Computed properties of Ag3AlIn2Te6 (C2)

Ag3AlIn2Te6 was modelled from AgGaTe2 (P-4m2) by replacing 66.7% of the Ga by In in an ordered pattern, then replacing Ga by Al.

Method
We optimised the atoms and lattice with plane-wave r2SCAN, keeping the symmetry. For comparison we relaxed it with the hybrid HSE06 and PBEsol.

Computing times, on virtual CPUs of a shared AMD EPYC server
Method | k-points | One run
r2SCAN | 4×4×3 | 2.6 min on 1 CPU
PBEsol | 4×4×3 | 78 s on 1 CPU
HSE06 | 3×3×2 | 80 s on 2 CPUs
One run is the wall time to compute the 12-atom cell from scratch, at fixed geometry with those k-points, plus any analysis of its bands, orbitals and charges, which differs between methods. Semilocal runs correct the energies, forces and stresses of HSE06 for a coarse k-mesh, and a single run's time leaves them out.

Spin-orbit coupling is left out of the properties listed below, though the crystal holds Te. The HSE06 k-mesh is coarse, which can put its gap about 0.05 eV off.

Structure
{"space_group": "C2 (No. 5)", "abc_angstrom": [14.6, 6.321, 9.129], "angles": [90, 110.48, 90], "sites": [["In", "4c", 0.1643, 0.4999, 0.8283], ["Al", "2b", 0, 0.0007, 0.5], ["Ag", "2a", 0, 0.0026, 0], ["Ag", "4c", 0.1665, 0.4984, 0.3388], ["Te", "4c", 0.165, 0.7473, 0.0866], ["Te", "4c", 0.3398, 0.2666, 0.4234], ["Te", "4c", 0.0035, 0.2361, 0.2614]]}

Al has 4 Te at 2.65 Å; In has 4 Te at 2.83 to 2.84 Å; Ag has 4 Te at 2.78 to 2.79 Å.

Stability
At 0 K, r2SCAN finds no imaginary vibration at the zone centre.

Properties
Property | r2SCAN | HSE06 | PBEsol
Band gap (eV) | 0.45 | 0.88 | 0.04
Formation energy (eV/atom) | −0.381 | −0.428 | −0.231
Volume per atom (Å³) | 32.89 | 32.99 | 31.91
Bulk modulus (GPa) | n/a | n/a | 46
Harmonic-mean electron mass (m_e) | 0.075 | 0.100 | n/a
Harmonic-mean hole mass (m_e) | 0.18 | 0.22 | n/a

In r2SCAN the gap is direct; the valence edge is mainly Te p; the conduction edge is mainly In s, Te p and Te s.